Tetragonal NiPdAgSn from first principles

This crystal was built from Ni2AgSn (Fm-3m; itself made from Ni2CuSn by substitution) by making a 1 + 1 superlattice of Ni and Pd (001) planes.

How was it computed?
The geometry is from PBEsol (VASP, 450 eV cutoff) under symmetry constraints.

Computing times, on virtual CPUs of a shared server
Method | k-points | One run
PBEsol (VASP) | 9×9×7 | not given
r2SCAN (GPAW) | 9×9×7 | 12 min on 8 CPUs
One run is the wall time to compute the 8-atom cell from scratch, at fixed geometry with those k-points, plus any analysis of its bands, orbitals and charges, which differs between methods.

The density of states is a broadened average over interpolated bands, and can be 20% or more from the value at the Fermi level itself. The properties listed below are for a state with no moment on Ni.

Where are the atoms?
The crystal is tetragonal, P4/nmm (No. 129, origin choice 1), with a = 4.347 Å, c = 6.441 Å. Its sites are Pd 2a (0, 0, 0); Ni 2b (0, 0, 1/2); Ag 2c (0, 1/2, 0.268); Sn 2c (1/2, 0, 0.266).

What does the calculation predict?
Method | Formation energy (eV/atom) | Volume per atom (Å³) | Density of states within 0.4 eV of E_F (states/eV per atom)
PBEsol | −0.251 | 15.21 | 0.48

It has no band gap in PBEsol, and the states at the Fermi level are mainly Ni d and Pd d. The machine-learned potential SevenNet-l3i5 has no result, as it relaxes the crystal to another structure.